Relaxed structures: Zr2SSe2Te

Sheets with different numbers of (100) layers were taken from layered Zr2SSe2Te, stacked as in the bulk. Indices refer to the conventional cell of the ordered crystal (Pm). Each sheet stands free in vacuum, and its atoms and in-plane lattice relaxed.

A sheet of Zr2SSe2Te (Pm), 1 layer, relaxed in PBE+D3(BJ) (VASP):
6
Lattice="3.754 0 0 0 6.5123 0 0 0 16.5121" pbc="T T F"
Te 1.877 5.435 6.467
S 0 2.161 6.984
Zr 1.877 1.129 8.364
Zr 0 4.301 8.401
Se 0 6.492 9.948
Se 1.877 3.275 9.987

A sheet of Zr2SSe2Te (Pm), 2 layers, relaxed in PBE+D3(BJ) (VASP):
12
Lattice="3.746 0 0 0 6.4965 0 0 0 22.7514" pbc="T T F"
Te 1.873 5.418 6.45
S 0 2.161 6.956
Zr 1.873 1.131 8.335
Zr 0 4.29 8.392
Se 0 6.485 9.923
Se 1.873 3.261 9.982
Te 1.873 5.483 12.753
S 0 2.233 13.213
Zr 1.873 1.201 14.609
Zr 0 4.358 14.666
Se 0 0.06 16.2
Se 1.873 3.325 16.256
